Relaxed structures: MgSnO3

The Mg and Sn atoms of MgSnO3 were arranged in different patterns on the sites that they share. All patterns used one cell of 20 atoms with 8 of these sites, and the atoms and the lattice relaxed.

MgSnO3 (R-3), R-3 order with 25% unlike pairs, relaxed in PBEsol (VASP):
{"group": "R-3", "cell": {"a": 5.279, "c": 14.102}, "sites": [["Mg", "6c", 0, 0, 0.3566], ["O", "18f", 0.0047, 0.3019, 0.7507], ["Sn", "6c", 0, 0, 0.1471]]}

MgSnO3 (R3c), relaxed in PBEsol (VASP):
{"group": "R3c", "cell": {"a": 5.255, "c": 14.045}, "sites": [["Mg", "6a", 0, 0, 0.3543], ["O", "18b", 0.003, 0.3012, 0.2475], ["Sn", "6a", 0, 0, 0.1446]]}

MgSnO3 (R-3), R-3 order with 62% unlike pairs, relaxed in PBEsol (VASP):
{"group": "R-3", "cell": {"a": 5.318, "c": 28.408}, "sites": [["Mg", "6c", 0, 0, 0.1805], ["Mg", "6c", 0, 0, 0.4378], ["O", "18f", 0.0014, 0.3059, 0.6271], ["O", "18f", 0.0044, 0.6989, 0.8766], ["Sn", "6c", 0, 0, 0.081], ["Sn", "6c", 0, 0, 0.3241]]}

MgSnO3 (R-3), R-3 order with 38% unlike pairs, relaxed in PBEsol (VASP):
{"group": "R-3", "cell": {"a": 5.281, "c": 28.136}, "sites": [["Mg", "6c", 0, 0, 0.3243], ["Mg", "6c", 0, 0, 0.4226], ["O", "18f", 0.0034, 0.2959, 0.1263], ["O", "18f", 0.0066, 0.6998, 0.3763], ["Sn", "6c", 0, 0, 0.0663], ["Sn", "6c", 0, 0, 0.1795]]}
